Magnetic moments of NdNi2C2 (Fddd)

The starting structure is that of GdRu2B2 (Fddd), with Gd replaced by Nd, Ru replaced by Ni, and B replaced by C.

VASP relaxed the atoms and the lattice in PBE, with PBE PAW potentials (C, Ni_pv, Nd_3), a 520 eV cutoff, Gaussian smearing of 0.1 eV and 6×6×6 k-points along the computed cell's own vectors. The spins are collinear and spin–orbit coupling is left out, so no moment has an orbital part. An atom's moment is the part within a sphere round it, so the atoms' moments needn't add up to the cell's.

Computing times, on virtual CPUs of a shared Intel Xeon server
Method | k-points | Work | Runs | Total CPU time
PBE (VASP) | 6×6×6 | 1 cell of 10 atoms, relaxed | 5 | 2.1 h
A total includes any relaxation, mostly from another method's geometry, and further runs for band edges, spin states, other properties or references, whose cells and meshes can differ.

A machine-learned potential finds that the relaxed structure, once disturbed, distorts and gains about 11 meV per atom or more. The 4f electrons of Nd are frozen in the core, as in Nd³⁺, so no computed moment includes theirs. By Hund's rules the free ion has 3.27 μB, from spin and orbit together, and a crystal's field can lower that. The PBE formation energy is against the pure elements, each relaxed by the same method, and has no fitted corrections. In a test on known compounds, such values lay typically 0.05 eV per atom from measured enthalpies, and over 0.18 in one case of ten.

The crystal is orthorhombic (Fddd). Its 10-atom cell in JSON:
{"lattice_angstrom": [[0.0, 4.5738, 4.4866], [2.9388, 0.0, 4.4866], [2.9388, 4.5738, 0.0]], "species": ["C", "C", "C", "C", "Ni", "Ni", "Ni", "Ni", "Nd", "Nd"], "fractional": [[0.8217, 0.1783, 0.8217], [0.1783, 0.8217, 0.1783], [0.0717, 0.4283, 0.0717], [0.4283, 0.0717, 0.4283], [0.1351, 0.1351, 0.8649], [0.8649, 0.8649, 0.1351], [0.1149, 0.1149, 0.3851], [0.3851, 0.3851, 0.1149], [0.5, 0.5, 0.5], [0.75, 0.75, 0.75]]}

Spin moments in μB, without the 4f electrons of Nd, in the same order of atoms:
PBE: 0.00 0.00 0.00 0.00 0.00 0.00 0.00 0.00 0.00 0.00

Property | Method and value
Net spin moment of the 10-atom cell, without the 4f electrons of Nd | PBE gives 0.00 μB
Formation energy | PBE gives 0.037 eV/atom
Volume | PBE gives 12.06 Å³ per atom

In PBE the state given has no atom with a moment of 0.1 μB or more, and no gap or one of under 0.1 eV. Its spins started with sizes of 1.5 μB on Ni. The crystal was first relaxed from a start with parallel spins, and two other patterns of signs were then tried at that geometry. Both ended with much the same moments as the first. An order that wasn't tried may lie lower. The relaxation kept the symmetry of the atoms and their starting spins. Any distortions of under 0.02 Å were then averaged out.

As the formation energy is positive, the crystal is unstable against its elements in this method.